Magnetic moments of Ho2Co3Si10 (P4/mbm)

The starting structure is that of Tm2Os3Ga10 (P4/mbm), with Tm replaced by Ho, Os replaced by Co, and Ga replaced by Si.

VASP relaxed the atoms and the lattice in PBE, with PBE PAW potentials (Si, Co, Ho_3), a 520 eV cutoff, Gaussian smearing of 0.1 eV and 3×3×5 k-points along the computed cell's own vectors. The spins are collinear and spin–orbit coupling is left out, so no moment has an orbital part. An atom's moment is the part within a sphere round it, so the atoms' moments needn't add up to the cell's.

Computing times, on virtual CPUs of a shared Intel Xeon server
Method | k-points | Work | Runs | Total CPU time
PBE (VASP) | 3×3×5 | 1 cell of 30 atoms, relaxed | 15 | 6.2 h
A total includes any relaxation, mostly from another method's geometry, and further runs for band edges, spin states, other properties or references, whose cells and meshes can differ.

A machine-learned potential finds that the relaxed structure, once disturbed, distorts and gains about 65 meV per atom or more. The atoms moved far, or the cell changed much in shape, as it relaxed. So its bonds may not be those of the starting structure. The 4f electrons of Ho are frozen in the core, as in Ho³⁺, so no computed moment includes theirs. By Hund's rules the free ion has 10 μB, from spin and orbit together, and a crystal's field can lower that. The PBE formation energy is against the pure elements, each relaxed by the same method, and has no fitted corrections. In a test on known compounds, such values lay typically 0.05 eV per atom from measured enthalpies, and over 0.18 in one case of ten. It doesn't show whether the crystal is stable against other compounds.

The crystal is tetragonal (P4/mbm). Its 30-atom cell in POSCAR format:
Ho2Co3Si10
1.0
8.3197 0 0
0 8.3197 0
0 0 6.4386
Si Co Ho
20 6 4
Direct
0.5 0 0.1799
0.5 0 0.8201
0.2796 0.5045 0.6894
0 0.5 0.1799
0 0.5 0.8201
0.0045 0.7796 0.6894
0.2204 0.0045 0.3106
0.0045 0.7796 0.3106
0.7204 0.4955 0.6894
0.2204 0.0045 0.6894
0.9955 0.2204 0.6894
0.7204 0.4955 0.3106
0.5045 0.7204 0.3106
0.9955 0.2204 0.3106
0.5045 0.7204 0.6894
0.7796 0.9955 0.3106
0.4955 0.2796 0.6894
0.7796 0.9955 0.6894
0.4955 0.2796 0.3106
0.2796 0.5045 0.3106
0.248 0.252 0.5
0.252 0.752 0.5
0.752 0.748 0.5
0 0 0
0.748 0.248 0.5
0.5 0.5 0
0.2395 0.2605 0
0.7395 0.2395 0
0.7605 0.7395 0
0.2605 0.7605 0

Spin moments in μB, without the 4f electrons of Ho, in the same order of atoms:
PBE: 0.00 0.00 0.00 0.00 0.00 0.00 0.00 0.00 0.00 0.00 0.00 0.00 0.00 0.00 0.00 0.00 0.00 0.00 0.00 0.00 0.00 0.00 0.00 0.00 0.00 0.00 0.00 0.00 0.00 0.00

Property | Method and value
Net spin moment of the 30-atom cell, without the 4f electrons of Ho | PBE gives 0.00 μB
Formation energy | PBE gives −0.298 eV/atom
Volume | PBE gives 14.86 Å³ per atom

In PBE the state given has no atom with a moment of 0.1 μB or more, and no gap or one of under 0.1 eV. Its spins started with sizes of 2.5 μB on Co. The crystal was first relaxed from a start with parallel spins, and two other patterns of signs were then tried at that geometry. Both ended with much the same moments as the first. An order that wasn't tried may lie lower. The relaxation kept the symmetry of the atoms and their starting spins. Any distortions of under 0.02 Å were then averaged out.